Relaxed structures: Sr3Al2Ge2

The outermost plane of Al on both faces of a (010) film of Sr3Al2Ge2 was replaced by Ga, In or Sn. The film has 21 atoms in its cell. They relaxed, at the in-plane lattice that an earlier step gave it.

A (010) film of Sr3Al2Ge2, about 7 Å thick, relaxed in PBEsol:
21
Lattice="19.1452 0 0 0 4.2053 0 0 0 17.7811" pbc="T T F"
Al 1.319 2.103 6.228
Al 17.826 2.103 6.228
Sr 5.798 0 6.521
Sr 13.348 0 6.521
Ge 2.559 0 6.741
Ge 16.586 0 6.741
Sr 9.573 2.103 6.696
Sr 0 0 8.891
Al 8.236 0 8.891
Al 10.909 0 8.891
Sr 3.459 2.103 8.891
Ge 6.788 2.103 8.891
Ge 12.357 2.103 8.891
Sr 15.686 2.103 8.891
Ge 2.559 0 11.04
Ge 16.586 0 11.04
Sr 9.573 2.103 11.085
Sr 5.798 0 11.26
Sr 13.348 0 11.26
Al 1.319 2.103 11.553
Al 17.826 2.103 11.553

A (010) film of Sr3Al2Ge2, about 7 Å thick, relaxed in r2SCAN:
21
Lattice="19.1452 0 0 0 4.2053 0 0 0 17.7811" pbc="T T F"
Al 1.324 2.103 6.18
Al 17.821 2.103 6.18
Sr 5.796 0 6.457
Sr 13.349 0 6.457
Sr 9.573 2.103 6.633
Ge 2.553 0 6.693
Ge 16.592 0 6.693
Sr 0 0 8.891
Al 8.244 0 8.891
Al 10.901 0 8.891
Sr 3.455 2.103 8.891
Ge 6.813 2.103 8.891
Ge 12.332 2.103 8.891
Sr 15.69 2.103 8.891
Ge 2.553 0 11.088
Ge 16.592 0 11.088
Sr 9.573 2.103 11.148
Sr 5.796 0 11.324
Sr 13.349 0 11.324
Al 1.324 2.103 11.601
Al 17.821 2.103 11.601

A (010) film of Sr3Al2Ge2, about 7 Å thick, with Ga for the outermost Al, relaxed in PBEsol:
21
Lattice="19.1452 0 0 0 4.2053 0 0 0 18.3266" pbc="T T F"
Ga 1.259 2.103 6.579
Ga 17.886 2.103 6.579
Sr 5.788 0 6.801
Sr 13.357 0 6.801
Ge 2.511 0 7
Ge 16.634 0 7
Sr 9.573 2.103 6.973
Sr 0 0 9.163
Al 8.229 0 9.163
Al 10.916 0 9.163
Sr 3.435 2.103 9.163
Ge 6.774 2.103 9.163
Ge 12.372 2.103 9.163
Sr 15.71 2.103 9.163
Ge 2.511 0 11.327
Ge 16.634 0 11.327
Sr 9.573 2.103 11.353
Sr 5.788 0 11.526
Sr 13.357 0 11.526
Ga 1.259 2.103 11.747
Ga 17.886 2.103 11.747

A (010) film of Sr3Al2Ge2, about 7 Å thick, with Ga for the outermost Al, relaxed in r2SCAN:
21
Lattice="19.1452 0 0 0 4.2053 0 0 0 18.3266" pbc="T T F"
Ga 1.262 2.103 6.54
Ga 17.883 2.103 6.54
Sr 5.79 0 6.731
Sr 13.355 0 6.731
Sr 9.573 2.103 6.906
Ge 2.509 0 6.953
Ge 16.636 0 6.953
Sr 0 0 9.163
Al 8.237 0 9.163
Al 10.908 0 9.163
Sr 3.434 2.103 9.163
Ge 6.801 2.103 9.163
Ge 12.344 2.103 9.163
Sr 15.711 2.103 9.163
Ge 2.509 0 11.374
Ge 16.636 0 11.374
Sr 9.573 2.103 11.42
Sr 5.79 0 11.596
Sr 13.355 0 11.596
Ga 1.262 2.103 11.787
Ga 17.883 2.103 11.787

A (010) film of Sr3Al2Ge2, about 7 Å thick, with In for the outermost Al, relaxed in PBEsol:
21
Lattice="19.1452 0 0 0 4.2053 0 0 0 18.3266" pbc="T T F"
In 1.396 2.103 6.302
In 17.749 2.103 6.302
Sr 5.886 0 6.764
Sr 13.259 0 6.764
Ge 2.72 0 7.05
Ge 16.426 0 7.05
Sr 9.573 2.103 6.956
Sr 0 0 9.163
Al 8.257 0 9.163
Al 10.888 0 9.163
Sr 3.532 2.103 9.163
Ge 6.826 2.103 9.163
Ge 12.319 2.103 9.163
Sr 15.613 2.103 9.163
Ge 2.72 0 11.277
Ge 16.426 0 11.277
Sr 9.573 2.103 11.37
Sr 5.886 0 11.562
Sr 13.259 0 11.562
In 1.396 2.103 12.024
In 17.749 2.103 12.024

A (010) film of Sr3Al2Ge2, about 7 Å thick, with In for the outermost Al, relaxed in r2SCAN:
21
Lattice="19.1452 0 0 0 4.2053 0 0 0 18.3266" pbc="T T F"
In 1.404 2.103 6.232
In 17.741 2.103 6.232
Sr 5.877 0 6.705
Sr 13.268 0 6.705
Sr 9.573 2.103 6.896
Ge 2.711 0 7.005
Ge 16.435 0 7.005
Sr 0 0 9.163
Al 8.263 0 9.163
Al 10.882 0 9.163
Sr 3.517 2.103 9.163
Ge 6.847 2.103 9.163
Ge 12.298 2.103 9.163
Sr 15.629 2.103 9.163
Ge 2.711 0 11.321
Ge 16.435 0 11.321
Sr 9.573 2.103 11.431
Sr 5.877 0 11.622
Sr 13.268 0 11.622
In 1.404 2.103 12.094
In 17.741 2.103 12.094

A (010) film of Sr3Al2Ge2, about 7 Å thick, with Sn for the outermost Al, relaxed in PBEsol:
21
Lattice="19.1452 0 0 0 4.2053 0 0 0 18.3266" pbc="T T F"
Sn 1.497 2.103 6.047
Sn 17.648 2.103 6.047
Sr 5.867 0 6.807
Sr 13.278 0 6.807
Sr 9.573 2.103 6.956
Ge 2.665 0 7.162
Ge 16.48 0 7.162
Sr 0 0 9.163
Al 8.255 0 9.163
Al 10.89 0 9.163
Sr 3.539 2.103 9.163
Ge 6.805 2.103 9.163
Ge 12.34 2.103 9.163
Sr 15.606 2.103 9.163
Ge 2.665 0 11.164
Ge 16.48 0 11.164
Sr 9.573 2.103 11.371
Sr 5.867 0 11.519
Sr 13.278 0 11.519
Sn 1.497 2.103 12.279
Sn 17.648 2.103 12.279

A (010) film of Sr3Al2Ge2, about 7 Å thick, with Sn for the outermost Al, relaxed in r2SCAN:
21
Lattice="19.1452 0 0 0 4.2053 0 0 0 18.3266" pbc="T T F"
Sn 1.487 2.103 6.026
Sn 17.658 2.103 6.026
Sr 5.894 0 6.721
Sr 13.251 0 6.721
Sr 9.573 2.103 6.883
Ge 2.674 0 7.09
Ge 16.471 0 7.09
Sr 0 0 9.163
Al 8.26 0 9.163
Al 10.885 0 9.163
Sr 3.524 2.103 9.163
Ge 6.826 2.103 9.163
Ge 12.32 2.103 9.163
Sr 15.621 2.103 9.163
Ge 2.674 0 11.237
Ge 16.471 0 11.237
Sr 9.573 2.103 11.444
Sr 5.894 0 11.605
Sr 13.251 0 11.605
Sn 1.487 2.103 12.3
Sn 17.658 2.103 12.3
